Computed properties of Ba2SrIn (P4/mmm)

The starting structure is a calculated one from the Alexandria database (agm003172085).

Structure relaxed by r2SCAN in our DFT code. Relaxed separately: PBEsol (our DFT code), the machine-learned potential PET-MAD-S 1.6 and the hybrid HSE06 (our DFT code).

Computing times, on virtual CPUs of a shared Intel Xeon server
Method | k-points | One run
r2SCAN (our DFT code) | 9×9×4 | 65 s on 1 CPU
r2SCAN (VASP) | 9×9×4 | not given
PBEsol (our DFT code) | 9×9×4 | 56 s on 1 CPU
r2SCAN+SOC (our DFT code) | 9×9×4 | 2.6 min on 1 CPU
HSE06 (our DFT code) | 9×9×4 | 70 s on 6 CPUs
PET-MAD-S 1.6 | n/a | under 1 s on 1 CPU
One run is the wall time to compute the 4-atom cell from scratch, at fixed geometry with those k-points, plus any analysis of its bands, orbitals and charges, which differs between methods.

HSE06 tends to make a metal's bands too wide and its moments too large, so a GGA is often nearer to measurement. The density of states is a broadened average over interpolated bands, and can be 20% or more from the value at the Fermi level itself.

Property | r2SCAN | PBEsol | PET-MAD-S 1.6 | HSE06
Formation energy (eV/atom) | −0.296 | −0.239 | −0.305 | −0.261
Bulk modulus (GPa) | n/a | 15 | 13 | 14
Density of states within 0.4 eV of E_F (states/eV per atom) | 0.99 | 1.13 | n/a | 0.82
Shear modulus (GPa) | n/a | 10 | 9 | 9

At 0 K, PBEsol finds no imaginary vibration at the zone centre.

The crystal is tetragonal (P4/mmm). Its primitive cell in POSCAR format:
Ba2SrIn
1.0
4.3341 0 0
0 4.3341 0
0 0 10.731
Sr In Ba
1 1 2
Direct
0.5 0.5 0
0.5 0.5 0.5
0 0 0.3164
0 0 0.6836